Monoclinic TaPdNiTe3 from first principles

The starting structure is a calculated one, made by putting other elements into a structure from the Materials Project or the Crystallography Open Database and relaxing it with the learned potential PET-OMat.

We optimised the atoms and lattice with plane-wave r2SCAN+D3(BJ) in our DFT code, keeping the symmetry. We then ran the hybrid HSE06+D3(BJ) (our DFT code) on the result. For comparison we relaxed it with rVV10 (our DFT code).

Computing times, on virtual CPUs of a shared AMD EPYC server
Method | k-points | One run
r2SCAN+D3(BJ) (our DFT code) | 4×9×3 | 1.8 min on 1 CPU
r2SCAN+D3(BJ) (VASP) | 4×9×3 | not given
rVV10 (our DFT code) | 4×9×3 | 70 s on 1 CPU
r2SCAN (our DFT code) | 4×9×3 | 2.1 min on 2 CPUs
HSE06+D3(BJ) (our DFT code) | 4×9×3 | 61 s on 8 CPUs
PBEsol+DMFT (w2dynamics) | 10×6×4 | not given
One run is the wall time to compute the 12-atom cell from scratch, at fixed geometry with those k-points, plus any analysis of its bands, orbitals and charges, which differs between methods. DMFT's k-points and times are for primitive cells, which can have fewer atoms, and one run covers its bands and all the iterations of its loop.

The properties listed below are for a state with no moment on Ni. HSE06+D3(BJ) tends to make a metal's bands too wide and its moments too large, so a GGA is often nearer to measurement. The density of states is a broadened average over interpolated bands, and can be 20% or more from the value at the Fermi level itself.

The crystal is monoclinic (P21/m). Its primitive cell in POSCAR format:
TaPdNiTe3
1.0
7.6114 0 0.1509
0 3.755 0
-3.1111 0 9.8364
Ni Pd Te Ta
2 2 6 2
Direct
0.0443 0.75 0.4351
0.9557 0.25 0.5649
0.6114 0.75 0.0916
0.3886 0.25 0.9084
0.5673 0.75 0.8167
0.4327 0.25 0.1833
0.7255 0.75 0.494
0.2745 0.25 0.506
0.9747 0.75 0.1778
0.0253 0.25 0.8222
0.1984 0.75 0.6972
0.8016 0.25 0.3028

At 0 K, rVV10 finds no imaginary vibration at the zone centre.

Property | r2SCAN+D3(BJ) | HSE06+D3(BJ) | rVV10
Formation energy (eV/atom) | −0.413 | n/a | −0.310
Volume per atom (Å³) | 23.57 | n/a | 24.58
Bulk modulus (GPa) | n/a | n/a | 38
Density of states within 0.4 eV of E_F (states/eV per atom) | 0.44 | 0.30 | 0.51
Shear modulus (GPa) | n/a | n/a | 16

It has no band gap in r2SCAN+D3(BJ). It has none in HSE06+D3(BJ) either. Dynamical mean-field theory (PBEsol+DMFT in w2dynamics; U = 8.5 eV and J = 0.93 eV on Ni d; U = 5.1 eV and J = 0.7 eV on Pd d; a static U of 2 eV on Te p) describes the paramagnet at 600 K. Such results depend on U and J, and some true Mott insulators stay metals. The paramagnet is a Fermi liquid. It has a mass enhancement of 1.1 and no large unscreened d moment.